Relaxed structures: TiO2

The crystal structure of TiO2 was changed from P3121 to rutile, P3221 or P6222. The composition was held, and the atoms and the lattice relaxed within each structure's symmetry.

TiO2 (P3121), relaxed in LDA (ABINIT):
{"group": "P3_121", "cell": {"a": 5.654, "c": 6.22}, "sites": [["O", "6c", 0.2062, 0.7814, 0.4953], ["Ti", "3a", 0, 0.4967, "2/3"]]}

TiO2 (P3121), relaxed in rSCAN (GPAW):
{"group": "P3_121", "cell": {"a": 5.706, "c": 6.275}, "sites": [["O", "6c", 0.2078, 0.7833, 0.4968], ["Ti", "3a", 0, 0.4975, "2/3"]]}

TiO2 (P42/mnm), relaxed in rSCAN (GPAW):
{"group": "P4_2/mnm", "cell": {"a": 4.595, "c": 2.956}, "sites": [["O", "4f", 0.1956, 0.8044, 0.5], ["Ti", "2a", 0, 0, 0]]}

TiO2 (P3221), relaxed in rSCAN (GPAW):
{"group": "P3_221", "cell": {"a": 5.706, "c": 6.275}, "sites": [["O", "6c", 0.2077, 0.7833, 0.5032], ["Ti", "3a", 0, 0.4975, "1/3"]]}

TiO2 (P6222), relaxed in LDA (ABINIT):
{"group": "P6_222", "cell": {"a": 5.657, "c": 6.223}, "sites": [["O", "6j", 0.2125, 0.425, 0.5], ["Ti", "3c", 0, 0.5, "2/3"]]}

TiO2 (P6222), relaxed in rSCAN (GPAW):
{"group": "P6_222", "cell": {"a": 5.707, "c": 6.277}, "sites": [["O", "6j", 0.2123, 0.4245, 0.5], ["Ti", "3c", 0, 0.5, "2/3"]]}
